Relaxed structures: GaN

In GaN at 4.5 GPa, every Ga atom was replaced by B, Sc or In. Each began in the structure of GaN, and the atoms and the lattice relaxed at 4.5 GPa within its symmetry.

BN (F-43m), at 4.5 GPa, relaxed in PBE (VASP):
{"group": "F-43m", "cell": {"a": 3.611}, "sites": [["B", "4a", 0, 0, 0], ["N", "4d", 0.25, 0.25, 0.75]]}

ScN (F-43m), at 4.5 GPa, relaxed in PBE (VASP):
{"group": "F-43m", "cell": {"a": 4.846}, "sites": [["N", "4d", 0.25, 0.25, 0.75], ["Sc", "4a", 0, 0, 0]]}

InN (F-43m), at 4.5 GPa, relaxed in PBE (VASP):
{"group": "F-43m", "cell": {"a": 4.994}, "sites": [["In", "4a", 0, 0, 0], ["N", "4d", 0.25, 0.25, 0.75]]}
